Relaxed structures: BN

One point defect at a time was put into BN: B vacancy; N vacancy; O interstitial. The perfect cell has 24 atoms. Its lattice was held, and the atoms relaxed.

A neutral B vacancy in BN (Fmm2), 24-atom cell, spin-polarized, relaxed in rev-vdW-DF2 (VASP):
23
Lattice="0 -6.5579 0 -3.7686 3.2789 4.3445 -3.7686 3.2789 -4.3445" pbc="T T T"
B -3.769 3.279 -4.335
N -3.769 0 -3.618
B -2.505 -3.279 -2.162
B -3.769 0 -2.172
B -5.032 3.279 -2.162
N -3.769 3.279 -1.532
N -5.022 0 -1.446
N -2.515 0 -1.446
B -1.272 -3.279 -0.013
B -5.02 0 0
B -2.517 0 0
B -6.266 3.279 -0.013
N -6.277 0 0.722
N -3.769 0 0.722
N -1.26 0 0.722
N -2.456 -3.279 0.766
N -5.081 3.279 0.766
B -2.525 -3.279 2.172
B -3.769 0 2.165
B -5.012 3.279 2.172
N -5.016 0 2.89
N -2.521 0 2.89
N -3.769 3.279 2.914

A neutral N vacancy in BN (Fmm2), 24-atom cell, spin-polarized, relaxed in rev-vdW-DF2 (VASP):
23
Lattice="0 -6.5579 0 -3.7686 3.2789 4.3445 -3.7686 3.2789 -4.3445" pbc="T T T"
N -3.769 0 -3.615
B -2.524 -3.279 -2.201
B -3.769 0 -2.168
B -5.013 3.279 -2.201
N -3.769 3.279 -1.463
N -1.276 -3.279 -1.443
N -5.054 0 -1.438
N -2.483 0 -1.438
N -6.262 3.279 -1.443
B -1.274 -3.279 0.02
B -5.017 0 0.005
B -2.52 0 0.005
B -6.263 3.279 0.02
B -3.769 3.279 -0.008
N -6.3 0 0.667
N -3.769 0 0.738
N -1.237 0 0.667
N -2.546 -3.279 0.766
N -4.991 3.279 0.766
B -2.581 -3.279 2.223
B -3.769 0 2.191
B -4.957 3.279 2.223
B -3.769 3.279 4.232

A neutral O interstitial in BN (Fmm2), 24-atom cell, relaxed in rev-vdW-DF2 (VASP):
25
Lattice="0 -6.5579 0 -3.7686 3.2789 4.3445 -3.7686 3.2789 -4.3445" pbc="T T T"
N -3.744 0.141 -3.645
B -2.478 -3.296 -2.205
B -3.738 0.086 -2.192
B -4.977 3.335 -2.197
N -3.724 -3.235 -1.495
N -4.984 0.004 -1.476
N -2.482 0.106 -1.454
N -6.25 3.381 -1.478
B -6.307 3.488 -0.051
B -1.231 -3.198 -0.028
B -4.983 -0.057 -0.025
B -7.496 0.022 -0.019
B -2.478 -0.022 -0.007
B -3.713 3.175 -0.027
O -4.578 2.09 0.532
N -2.454 -3.186 0.705
N -3.725 -0.167 0.701
N -6.245 -0.097 0.693
N -1.218 0.03 0.7
N -5.033 3.566 0.722
B -2.466 -3.2 2.142
B -3.736 -0.028 2.143
B -4.997 3.491 2.217
N -3.728 -3.15 2.878
N -4.987 0.001 2.867
